Relaxed structures: VGeSn

Films of VGeSn with (010) faces were cut to different thicknesses. Each has the bulk's composition, and bare surfaces. Indices refer to the conventional cell of the ordered crystal (Fdd2). The in-plane lattice was held at the bulk's, and all atoms relaxed.

The (010) surface of VGeSn (Fdd2), 4.5 Å film, spin-polarized, relaxed in PBEsol (GPAW):
6
Lattice="5.064 -0.0052 0 -2.4431 4.4357 0 0 0 15.2439" pbc="T T F"
Sn 1.932 1.754 5.911
Ge 4.512 0.591 6.744
V -0.636 3.191 6.93
V 1.896 3.189 8.314
Ge 1.98 0.593 8.499
Sn -0.6 1.756 9.333

The (010) surface of VGeSn (Fdd2), 6.7 Å film, spin-polarized, relaxed in PBEsol (GPAW) (doubtful):
9
Lattice="5.064 -0.0052 0 -2.4431 4.4357 0 0 0 17.4879" pbc="T T F"
Sn 1.982 1.884 6.202
Ge 4.474 0.209 6.428
V -0.457 3.501 6.629
Ge 1.85 0.401 8.744
Sn -0.633 1.87 8.744
V 1.828 3.404 8.744
V 3.086 0.924 10.859
Ge 0.839 2.629 11.06
Sn -1.83 4.007 11.286

The (010) surface of VGeSn (Fdd2), 9.0 Å film, spin-polarized, relaxed in PBEsol (GPAW):
12
Lattice="5.064 -0.0052 0 -2.4431 4.4357 0 0 0 19.7319" pbc="T T F"
Sn 1.942 1.846 6.145
Ge 4.431 0.105 6.453
V -0.529 3.51 6.655
Ge 1.972 0.473 8.721
Sn -0.602 1.832 8.697
V 1.87 3.307 8.78
V 3.092 1.089 10.952
Ge 0.75 2.691 11.011
Sn -1.824 4.049 11.035
V 0.693 1.292 13.077
Ge 3.21 2.323 13.279
Sn 0.72 4.064 13.587

The (010) surface of VGeSn (Fdd2), 11.2 Å film, spin-polarized, relaxed in PBEsol (GPAW):
15
Lattice="5.064 -0.0052 0 -2.4431 4.4357 0 0 0 21.9758" pbc="T T F"
Sn 1.946 1.837 6.122
Ge 4.436 0.08 6.439
V -0.53 3.52 6.666
Ge 1.983 0.481 8.729
Sn -0.61 1.818 8.666
V 1.865 3.303 8.797
V 3.125 1.142 10.988
Ge 0.716 2.567 10.988
Sn -1.826 4.071 10.988
V 0.624 1.206 13.179
Ge 3.154 2.461 13.247
Sn 0.734 4.09 13.309
V -0.719 3.199 15.31
Ge 4.687 0.504 15.537
Sn 1.948 1.841 15.853
